Relaxed structures: LaRh2CoGa4

One point defect at a time was put into LaRh2CoGa4: Rh vacancy; Ga-on-La antisite; Rh interstitial. The perfect cell has 32 atoms. Its lattice was held, and the atoms relaxed.

LaRh2CoGa4 (R-3m), relaxed in PBEsol:
{"group": "R-3m", "cell": {"a": 4.16, "c": 26.333}, "sites": [["Co", "3b", 0, 0, 0.5], ["Ga", "6c", 0, 0, 0.1339], ["Ga", "6c", 0, 0, 0.4065], ["La", "3a", 0, 0, 0], ["Rh", "6c", 0, 0, 0.2298]]}

A neutral Rh vacancy in LaRh2CoGa4 (R-3m), 32-atom cell, relaxed in r2SCAN:
{"group": "R3m", "cell": {"a": 8.349, "c": 26.727}, "sites": [["Co", "3a", 0, 0, 0.4992], ["Co", "9b", 0.0022, 0.5011, 0.5001], ["Ga", "3a", 0, 0, 0.1417], ["Ga", "3a", 0, 0, 0.4073], ["Ga", "3a", 0, 0, 0.5918], ["Ga", "3a", 0, 0, 0.8648], ["Ga", "9b", 0.009, 0.5045, 0.866], ["Ga", "9b", 0.1671, 0.3341, 0.4671], ["Ga", "9b", 0.1693, 0.3386, 0.7418], ["Ga", "9b", 0.1696, 0.3392, 0.9243], ["La", "3a", 0, 0, 0.9968], ["La", "9b", 0.1683, 0.3366, 0.3346], ["Rh", "3a", 0, 0, 0.768], ["Rh", "9b", 0.0018, 0.5009, 0.2281], ["Rh", "9b", 0.003, 0.5015, 0.7716]]}

A neutral Rh vacancy in LaRh2CoGa4 (R-3m), 32-atom cell, relaxed in PBEsol:
{"group": "R3m", "cell": {"a": 8.32, "c": 26.333}, "sites": [["Co", "3a", 0, 0, 0.5008], ["Co", "9b", 0.1681, 0.3362, 0.8334], ["Ga", "3a", 0, 0, 0.1348], ["Ga", "3a", 0, 0, 0.407], ["Ga", "3a", 0, 0, 0.5938], ["Ga", "3a", 0, 0, 0.8587], ["Ga", "9b", 0.001, 0.5005, 0.8667], ["Ga", "9b", 0.0062, 0.5031, 0.5929], ["Ga", "9b", 0.0092, 0.5046, 0.4079], ["Ga", "9b", 0.1714, 0.3427, 0.4665], ["La", "3a", 0, 0, 0.0037], ["La", "9b", 0.0042, 0.5021, 0.9986], ["Rh", "3a", 0, 0, 0.2331], ["Rh", "9b", 0.1673, 0.3345, 0.1044], ["Rh", "9b", 0.168, 0.336, 0.5623]]}

A neutral Ga-on-La antisite in LaRh2CoGa4 (R-3m), 32-atom cell, relaxed in r2SCAN:
{"group": "R-3m", "cell": {"a": 8.349, "c": 26.727}, "sites": [["Co", "3b", 0, 0, 0.5], ["Co", "9d", 0, 0.5, 0.5], ["Ga", "3a", 0, 0, 0], ["Ga", "6c", 0, 0, 0.1375], ["Ga", "6c", 0, 0, 0.4078], ["Ga", "18h", 0.0036, 0.5018, 0.8674], ["Ga", "18h", 0.0164, 0.5082, 0.5933], ["La", "9e", 0, 0.5, 0], ["Rh", "6c", 0, 0, 0.2333], ["Rh", "18h", 0.0015, 0.5008, 0.2266]]}

A neutral Ga-on-La antisite in LaRh2CoGa4 (R-3m), 32-atom cell, relaxed in PBEsol:
{"group": "R-3m", "cell": {"a": 8.32, "c": 26.333}, "sites": [["Co", "3b", 0, 0, 0.5], ["Co", "9d", 0, 0.5, 0.5], ["Ga", "3a", 0, 0, 0], ["Ga", "6c", 0, 0, 0.1372], ["Ga", "6c", 0, 0, 0.4065], ["Ga", "18h", 0.004, 0.502, 0.8677], ["Ga", "18h", 0.0168, 0.5084, 0.5949], ["La", "9e", 0, 0.5, 0], ["Rh", "6c", 0, 0, 0.2346], ["Rh", "18h", 0.0016, 0.5008, 0.2275]]}

A neutral Rh interstitial in LaRh2CoGa4 (R-3m), 32-atom cell, relaxed in r2SCAN:
{"group": "R3m", "cell": {"a": 8.349, "c": 26.727}, "sites": [["Co", "3a", 0, 0, 0.0017], ["Co", "9b", 0.1698, 0.3396, 0.3327], ["Ga", "3a", 0, 0, 0.0932], ["Ga", "3a", 0, 0, 0.3746], ["Ga", "3a", 0, 0, 0.6343], ["Ga", "3a", 0, 0, 0.9119], ["Ga", "9b", 0.0032, 0.5016, 0.3646], ["Ga", "9b", 0.0064, 0.5032, 0.0909], ["Ga", "9b", 0.0065, 0.5033, 0.6341], ["Ga", "9b", 0.0148, 0.5074, 0.9079], ["La", "3a", 0, 0, 0.5017], ["La", "9b", 0.0295, 0.5147, 0.4967], ["Rh", "3a", 0, 0, 0.1851], ["Rh", "3a", 0, 0, 0.2844], ["Rh", "3a", 0, 0, 0.7287], ["Rh", "9b", 0.0046, 0.5023, 0.2683], ["Rh", "9b", 0.0047, 0.5024, 0.7269]]}

A neutral Rh interstitial in LaRh2CoGa4 (R-3m), 32-atom cell, relaxed in PBEsol:
{"group": "R3m", "cell": {"a": 8.32, "c": 26.333}, "sites": [["Co", "3a", 0, 0, 0.4981], ["Co", "9b", 0.0067, 0.5034, 0.5009], ["Ga", "3a", 0, 0, 0.1237], ["Ga", "3a", 0, 0, 0.4061], ["Ga", "3a", 0, 0, 0.5892], ["Ga", "3a", 0, 0, 0.8662], ["Ga", "9b", 0.1684, 0.3368, 0.4686], ["Ga", "9b", 0.1702, 0.3403, 0.7415], ["Ga", "9b", 0.1703, 0.3406, 0.1998], ["Ga", "9b", 0.1748, 0.3495, 0.927], ["La", "3a", 0, 0, 0.9976], ["La", "9b", 0.1818, 0.3636, 0.3368], ["Rh", "3a", 0, 0, 0.2146], ["Rh", "3a", 0, 0, 0.314], ["Rh", "3a", 0, 0, 0.7702], ["Rh", "9b", 0.1693, 0.3385, 0.1056], ["Rh", "9b", 0.1693, 0.3386, 0.5661]]}
